Relaxed structures: Au7Ag2In2

A uniaxial stress strained Au7Ag2In2 along [001]. Positive strain is tensile. Indices refer to the conventional cell of the ordered crystal (C2/m). The atoms and the rest of the lattice relaxed, so that the only stress is the imposed one.

Au7Ag2In2 (C2/m), relaxed in r2SCAN (VASP) (doubtful):
{"group": "C2/m", "cell": {"a": 9.223, "b": 9.816, "c": 5.341, "beta": 118.51}, "sites": [["Ag", "4g", 0, 0.1541, 0], ["Au", "2c", 0, 0, 0.5], ["Au", "4i", 0.213, 0.5, 0.9381], ["Au", "8j", 0.1769, 0.2423, 0.6817], ["In", "4i", 0.1355, 0.5, 0.373]]}

Au7Ag2In2 (C2/m), relaxed in PBEsol (VASP):
{"group": "C2/m", "cell": {"a": 9.183, "b": 9.693, "c": 5.254, "beta": 118.51}, "sites": [["Ag", "4g", 0, 0.1575, 0], ["Au", "2c", 0, 0, 0.5], ["Au", "4i", 0.22, 0.5, 0.9407], ["Au", "8j", 0.1752, 0.2425, 0.6798], ["In", "4i", 0.1293, 0.5, 0.3634]]}

Au7Ag2In2 (C2/m), -0.5% uniaxial strain along [001], relaxed in r2SCAN (VASP):
{"group": "C2/m", "cell": {"a": 9.268, "b": 9.817, "c": 5.317, "beta": 118.66}, "sites": [["Ag", "4g", 0, 0.1547, 0], ["Au", "2c", 0, 0, 0.5], ["Au", "4i", 0.2144, 0.5, 0.9375], ["Au", "8j", 0.1765, 0.2423, 0.6804], ["In", "4i", 0.1336, 0.5, 0.3691]]}

Au7Ag2In2 (C2/m), -0.5% uniaxial strain along [001], relaxed in PBEsol (VASP):
{"group": "C2/m", "cell": {"a": 9.218, "b": 9.695, "c": 5.229, "beta": 118.55}, "sites": [["Ag", "4g", 0, 0.1583, 0], ["Au", "2c", 0, 0, 0.5], ["Au", "4i", 0.2214, 0.5, 0.9403], ["Au", "8j", 0.1748, 0.2425, 0.6787], ["In", "4i", 0.1276, 0.5, 0.36]]}

Au7Ag2In2 (C2/m), +0.5% uniaxial strain along [001], relaxed in r2SCAN (VASP):
{"group": "C2/m", "cell": {"a": 9.127, "b": 9.823, "c": 5.371, "beta": 118.05}, "sites": [["Ag", "4g", 0, 0.1533, 0], ["Au", "2c", 0, 0, 0.5], ["Au", "4i", 0.21, 0.5, 0.9383], ["Au", "8j", 0.1775, 0.2424, 0.6843], ["In", "4i", 0.139, 0.5, 0.3802]]}

Au7Ag2In2 (C2/m), +0.5% uniaxial strain along [001], relaxed in PBEsol (VASP):
{"group": "C2/m", "cell": {"a": 9.146, "b": 9.689, "c": 5.282, "beta": 118.47}, "sites": [["Ag", "4g", 0, 0.1566, 0], ["Au", "2c", 0, 0, 0.5], ["Au", "4i", 0.2184, 0.5, 0.9414], ["Au", "8j", 0.1756, 0.2427, 0.6809], ["In", "4i", 0.1313, 0.5, 0.3673]]}

Au7Ag2In2 (C2/m), +1% uniaxial strain along [001], relaxed in r2SCAN (VASP) (doubtful):
{"group": "C2/m", "cell": {"a": 9.045, "b": 9.825, "c": 5.399, "beta": 117.62}, "sites": [["Ag", "4g", 0, 0.1526, 0], ["Au", "2c", 0, 0, 0.5], ["Au", "4i", 0.2073, 0.5, 0.9389], ["Au", "8j", 0.1778, 0.2425, 0.6864], ["In", "4i", 0.1422, 0.5, 0.3869]]}

Au7Ag2In2 (C2/m), +1% uniaxial strain along [001], relaxed in PBEsol (VASP):
{"group": "C2/m", "cell": {"a": 9.1, "b": 9.689, "c": 5.308, "beta": 118.33}, "sites": [["Ag", "4g", 0, 0.1559, 0], ["Au", "2c", 0, 0, 0.5], ["Au", "4i", 0.2168, 0.5, 0.9419], ["Au", "8j", 0.176, 0.2428, 0.6823], ["In", "4i", 0.1333, 0.5, 0.3715]]}

Au7Ag2In2 (C2/m), +1% uniaxial strain along [001], other dimensions held, relaxed in r2SCAN (VASP):
{"group": "C2/m", "cell": {"a": 9.23, "b": 9.82, "c": 5.397, "beta": 118.7}, "sites": [["Ag", "4g", 0, 0.1532, 0], ["Au", "2c", 0, 0, 0.5], ["Au", "4i", 0.211, 0.5, 0.9387], ["Au", "8j", 0.1777, 0.2424, 0.6828], ["In", "4i", 0.1383, 0.5, 0.3781]]}

Au7Ag2In2 (C2/m), +1% uniaxial strain along [001], other dimensions held, relaxed in PBEsol (VASP):
{"group": "C2/m", "cell": {"a": 9.202, "b": 9.692, "c": 5.308, "beta": 118.74}, "sites": [["Ag", "4g", 0, 0.1561, 0], ["Au", "2c", 0, 0, 0.5], ["Au", "4i", 0.2183, 0.5, 0.9418], ["Au", "8j", 0.1759, 0.2427, 0.6807], ["In", "4i", 0.1316, 0.5, 0.3676]]}
